Relaxed structures: TiTaW2Mo4

Biaxial strain was applied to TiTaW2Mo4 in the (0001) plane. Positive strain is tensile. Indices refer to the conventional cell of the ordered crystal (R-3m). On the cubic axes of the simpler crystal in which Ti and Ta aren't told apart, (0001) is of the type {111}. The atoms and the rest of the lattice relaxed, so that the only stress is the imposed one.

TiTaW2Mo4 (R-3m), -1% biaxial strain in the (0001) plane, relaxed in PBEsol (VASP):
{"group": "R-3m", "cell": {"a": 4.409, "c": 22.085}, "sites": [["Mo", "6c", 0, 0, 0.1253], ["Mo", "6c", 0, 0, 0.3754], ["Ta", "3a", 0, 0, 0], ["Ti", "3b", 0, 0, 0.5], ["W", "6c", 0, 0, 0.2489]]}

TiTaW2Mo4 (R-3m), -0.5% biaxial strain in the (0001) plane, relaxed in PBEsol (VASP):
{"group": "R-3m", "cell": {"a": 4.432, "c": 21.955}, "sites": [["Mo", "6c", 0, 0, 0.1254], ["Mo", "6c", 0, 0, 0.3754], ["Ta", "3a", 0, 0, 0], ["Ti", "3b", 0, 0, 0.5], ["W", "6c", 0, 0, 0.249]]}

TiTaW2Mo4 (R-3m), +0.5% biaxial strain in the (0001) plane, relaxed in PBEsol (VASP):
{"group": "R-3m", "cell": {"a": 4.476, "c": 21.718}, "sites": [["Mo", "6c", 0, 0, 0.1254], ["Mo", "6c", 0, 0, 0.3753], ["Ta", "3a", 0, 0, 0], ["Ti", "3b", 0, 0, 0.5], ["W", "6c", 0, 0, 0.2491]]}

TiTaW2Mo4 (R-3m), +1% biaxial strain in the (0001) plane, relaxed in PBEsol (VASP):
{"group": "R-3m", "cell": {"a": 4.498, "c": 21.613}, "sites": [["Mo", "6c", 0, 0, 0.1254], ["Mo", "6c", 0, 0, 0.3753], ["Ta", "3a", 0, 0, 0], ["Ti", "3b", 0, 0, 0.5], ["W", "6c", 0, 0, 0.2491]]}

TiTaW2Mo4 (R-3m), +1% biaxial strain in the (0001) plane, other dimensions held, relaxed in PBEsol (VASP):
{"group": "R-3m", "cell": {"a": 4.498, "c": 21.832}, "sites": [["Mo", "6c", 0, 0, 0.1253], ["Mo", "6c", 0, 0, 0.3753], ["Ta", "3a", 0, 0, 0], ["Ti", "3b", 0, 0, 0.5], ["W", "6c", 0, 0, 0.2491]]}
